Relaxed structures: TaNbO5

Biaxial strain was applied to TaNbO5 in the (010) plane. Positive strain is tensile. Indices refer to the conventional cell of the ordered crystal (Pm). The atoms and the rest of the lattice relaxed, so that the only stress is the imposed one.

TaNbO5 (Pm), -1.2% biaxial strain in the (010) plane, relaxed in PBE (VASP):
{"group": "Pm", "cell": {"a": 3.82, "b": 3.889, "c": 6.759, "beta": 105.92}, "sites": [["Nb", "1a", 0.3559, 0, 0.213], ["O", "1a", 0.1861, 0, 0.8687], ["O", "1a", 0.5048, 0, 0.4998], ["O", "1a", 0.8123, 0, 0.1296], ["O", "1b", 0.3412, 0.5, 0.2009], ["O", "1b", 0.6493, 0.5, 0.7927], ["Ta", "1a", 0.6504, 0, 0.7953]]}

TaNbO5 (Pm), +1.2% biaxial strain in the (010) plane, relaxed in PBE (VASP):
{"group": "Pm", "cell": {"a": 3.913, "b": 3.868, "c": 6.923, "beta": 105.92}, "sites": [["Nb", "1a", 0.3712, 0, 0.2171], ["O", "1a", 0.1822, 0, 0.8671], ["O", "1a", 0.5239, 0, 0.4997], ["O", "1a", 0.8066, 0, 0.1274], ["O", "1b", 0.3246, 0.5, 0.2011], ["O", "1b", 0.6332, 0.5, 0.7898], ["Ta", "1a", 0.6584, 0, 0.7978]]}

TaNbO5 (Pm), +2.4% biaxial strain in the (010) plane, relaxed in PBE (VASP):
{"group": "Pm", "cell": {"a": 3.959, "b": 3.845, "c": 7.005, "beta": 105.92}, "sites": [["Nb", "1a", 0.3814, 0, 0.2199], ["O", "1a", 0.1762, 0, 0.8664], ["O", "1a", 0.5395, 0, 0.4994], ["O", "1a", 0.8006, 0, 0.1257], ["O", "1b", 0.3158, 0.5, 0.2019], ["O", "1b", 0.6177, 0.5, 0.7884], ["Ta", "1a", 0.6688, 0, 0.7984]]}

TaNbO5 (Pm), +2.4% biaxial strain in the (010) plane, other dimensions held, relaxed in PBE (VASP):
{"group": "Pm", "cell": {"a": 3.959, "b": 3.882, "c": 7.005, "beta": 105.92}, "sites": [["Nb", "1a", 0.3769, 0, 0.219], ["O", "1a", 0.1769, 0, 0.8655], ["O", "1a", 0.5295, 0, 0.4992], ["O", "1a", 0.8015, 0, 0.1259], ["O", "1b", 0.3234, 0.5, 0.2025], ["O", "1b", 0.6277, 0.5, 0.79], ["Ta", "1a", 0.6642, 0, 0.798]]}
